Trigonal Sc4PtNi3 from first principles

The starting structure is a calculated one from the Alexandria database (agm005918722).

How was it computed?
We optimised the atoms and lattice with plane-wave r2SCAN in our DFT code, keeping the symmetry. We then ran the hybrid HSE06 (our DFT code) on the result. For comparison we relaxed it with PBEsol (our DFT code) and the machine-learned potential MACE-MPA-0.

Computing times, on virtual CPUs of a shared AMD EPYC server
Method | k-points | One run
r2SCAN (our DFT code) | 9×9×9 | 63 s on 1 CPU
r2SCAN (VASP) | 9×9×9 | not given
PBEsol (our DFT code) | 9×9×9 | 38 s on 1 CPU
r2SCAN+rVV10 (our DFT code) | 9×9×9 | 41 s on 1 CPU
HSE06 (our DFT code) | 9×9×9 | 48 s on 16 CPUs
HSE12s (our DFT code) | 9×9×9 | 49 s on 16 CPUs
MACE-MPA-0 | n/a | under 1 s on 1 CPU
One run is the wall time to compute the 8-atom cell from scratch, at fixed geometry with those k-points, plus any analysis of its bands, orbitals and charges, which differs between methods.

The properties listed below are for a state with no moment on Ni. HSE06 tends to make a metal's bands too wide and its moments too large, so a GGA is often nearer to measurement. The density of states is a broadened average over interpolated bands, and can be 20% or more from the value at the Fermi level itself.

Where are the atoms?
The crystal is trigonal (R-3m). Its primitive cell in POSCAR format:
Sc4PtNi3
1.0
2.2519 3.9005 0
-2.2519 3.9005 0
0 -2.6003 7.3544
Sc Ni Pt
4 3 1
Direct
0.1223 0.1223 0.3668
0.8777 0.8777 0.6332
0.3726 0.3726 0.1177
0.6274 0.6274 0.8823
0 0 0
0.25 0.25 0.75
0.75 0.75 0.25
0.5 0.5 0.5

What does the calculation predict?
Formation energy (eV/atom): r2SCAN gives −0.707, PBEsol gives −0.688, MACE-MPA-0 gives −0.696
Volume per atom (Å³): r2SCAN gives 16.15, PBEsol gives 15.78, MACE-MPA-0 gives 16.48
Bulk modulus (GPa): PBEsol gives 127, MACE-MPA-0 gives 115
Density of states at E_F (states/eV per atom): r2SCAN gives 0.64, HSE06 gives 0.53, PBEsol gives 0.66
Shear modulus (GPa): PBEsol gives 49, MACE-MPA-0 gives 46
Debye temperature from elasticity (K): PBEsol gives 346, MACE-MPA-0 gives 336
Highest phonon at Γ (cm⁻¹): PBEsol gives 267, MACE-MPA-0 gives 221

It has no band gap in r2SCAN, and the states at the Fermi level are mainly Sc d and Ni d. It has none in HSE06 or HSE12s either.

What is known of its stability?
At 0 K, PBEsol finds no imaginary vibration at the zone centre.